Relaxed structures: K3NaAu2Sb2

In K3NaAu2Sb2, every K atom was replaced by Rb or Cs. Each began in the structure of K3NaAu2Sb2, and the atoms and the lattice relaxed within its symmetry.

K3NaAu2Sb2 (Pm), relaxed in r2SCAN (GPAW):
{"group": "Pm", "cell": {"a": 6.193, "b": 6.381, "c": 6.69, "beta": 105.67}, "sites": [["Au", "2c", 0.5172, 0.2518, 0.1749], ["K", "1a", 0.3583, 0, 0.6804], ["K", "1a", 0.9928, 0, 0.0034], ["K", "1b", 0.0483, 0.5, 0.3195], ["Na", "1b", 0.6904, 0.5, 0.6449], ["Sb", "1a", 0.7872, 0, 0.4484], ["Sb", "1b", 0.2713, 0.5, 0.8782]]}

Rb3NaAu2Sb2 (Pm), relaxed in r2SCAN (GPAW):
{"group": "Pm", "cell": {"a": 6.33, "b": 6.667, "c": 6.964, "beta": 107.68}, "sites": [["Au", "2c", 0.5165, 0.2545, 0.178], ["Na", "1b", 0.6915, 0.5, 0.6323], ["Rb", "1a", 0.3549, 0, 0.6906], ["Rb", "1a", 0.9909, 0, 0.0065], ["Rb", "1b", 0.0487, 0.5, 0.314], ["Sb", "1a", 0.7696, 0, 0.4422], ["Sb", "1b", 0.2942, 0.5, 0.8828]]}

Cs3NaAu2Sb2 (Pm), relaxed in r2SCAN (GPAW):
{"group": "Pm", "cell": {"a": 6.757, "b": 6.89, "c": 7.092, "beta": 108.05}, "sites": [["Au", "2c", 0.5245, 0.2478, 0.1859], ["Cs", "1a", 0.3528, 0, 0.6877], ["Cs", "1a", 0.996, 0, 0.0078], ["Cs", "1b", 0.0373, 0.5, 0.3148], ["Na", "1b", 0.6472, 0.5, 0.5952], ["Sb", "1a", 0.7648, 0, 0.4436], ["Sb", "1b", 0.3356, 0.5, 0.9036]]}

Rb3NaAu2Sb2 (Pm), held on the lattice of K3NaAu2Sb2, relaxed in PBEsol (VASP):
{"group": "Pm", "cell": {"a": 6.198, "b": 6.244, "c": 6.651, "beta": 105.73}, "sites": [["Au", "2c", 0.515, 0.2497, 0.1789], ["Na", "1b", 0.6903, 0.5, 0.6399], ["Rb", "1a", 0.3573, 0, 0.6758], ["Rb", "1a", 0.9854, 0, 0.0002], ["Rb", "1b", 0.0507, 0.5, 0.3207], ["Sb", "1a", 0.7891, 0, 0.4515], ["Sb", "1b", 0.2801, 0.5, 0.8786]]}

Rb3NaAu2Sb2 (Pm), held on the lattice of K3NaAu2Sb2, relaxed in r2SCAN (GPAW):
{"group": "Pm", "cell": {"a": 6.195, "b": 6.381, "c": 6.687, "beta": 105.66}, "sites": [["Au", "2c", 0.5155, 0.2517, 0.1791], ["Na", "1b", 0.6917, 0.5, 0.6392], ["Rb", "1a", 0.3557, 0, 0.6803], ["Rb", "1a", 0.987, 0, 0.0009], ["Rb", "1b", 0.0495, 0.5, 0.3189], ["Sb", "1a", 0.7842, 0, 0.4491], ["Sb", "1b", 0.2836, 0.5, 0.878]]}
